Relaxed structures: Ag5Se4

Films of Ag5Se4 were cut with (001) or (101) faces. Each has the bulk's composition, and bare surfaces. The in-plane lattice was held at the bulk's, and all atoms relaxed.

The (001) surface of Ag5Se4 (I4/m), 8.6 Å film, relaxed in PBEsol:
36
Lattice="10.0397 0 0 0 10.0397 0 0 0 19.4209" pbc="T T F"
Se 5.926 2.713 5.996
Se 2.713 4.114 5.996
Se 7.327 5.926 5.996
Se 4.114 7.327 5.996
Ag 5.02 5.02 6.247
Ag 3.844 1.975 7.286
Ag 8.065 3.844 7.286
Ag 1.975 6.195 7.286
Ag 6.195 8.065 7.286
Ag 6.565 1.503 8.133
Ag 1.503 3.475 8.133
Ag 8.537 6.565 8.133
Ag 3.475 8.537 8.133
Ag 0 0 8.788
Se 2.485 0.675 8.969
Se 9.365 2.485 8.969
Se 0.675 7.555 8.969
Se 7.555 9.365 8.969
Se 5.694 2.535 10.452
Se 2.535 4.345 10.452
Se 7.505 5.694 10.452
Se 4.345 7.505 10.452
Ag 5.02 5.02 10.633
Ag 3.517 1.545 11.288
Ag 8.494 3.517 11.288
Ag 1.545 6.523 11.288
Ag 6.523 8.494 11.288
Ag 6.995 1.175 12.135
Ag 1.175 3.045 12.135
Ag 8.864 6.995 12.135
Ag 3.045 8.864 12.135
Ag 0 0 13.174
Se 2.307 0.906 13.425
Se 9.134 2.307 13.425
Se 0.906 7.732 13.425
Se 7.732 9.134 13.425

The (101) surface of Ag5Se4 (I4/m), 11.8 Å film, relaxed in PBEsol:
27
Lattice="7.4188 -0.0059 0 -0.6197 7.3929 0 0 0 23.503" pbc="T T F"
Se 5.213 2.168 7.28
Se 4.744 6.038 7.941
Ag 6.688 4.195 7.958
Ag 6.972 0.576 8.138
Se 1.279 2.471 8.194
Ag 3.469 0.544 8.403
Se 0.786 6.282 8.539
Ag 3.979 3.39 9.147
Ag 0.868 4.339 10.356
Ag 5.54 5.601 10.351
Ag 1.076 1.447 10.556
Se 3.419 0.352 11.19
Se 3.292 4.172 11.525
Ag 4.962 2.255 11.752
Se 6.632 0.338 11.978
Se 6.505 4.159 12.313
Ag 1.429 3.07 12.947
Ag 1.637 0.178 13.147
Ag 3.764 6.303 13.152
Ag 5.944 1.121 14.356
Se 1.1 5.627 14.964
Ag 6.455 3.967 15.1
Se 1.226 2.046 15.309
Ag 2.952 3.934 15.365
Ag 3.236 0.316 15.545
Se 4.561 5.866 15.562
Se 4.71 2.343 16.223
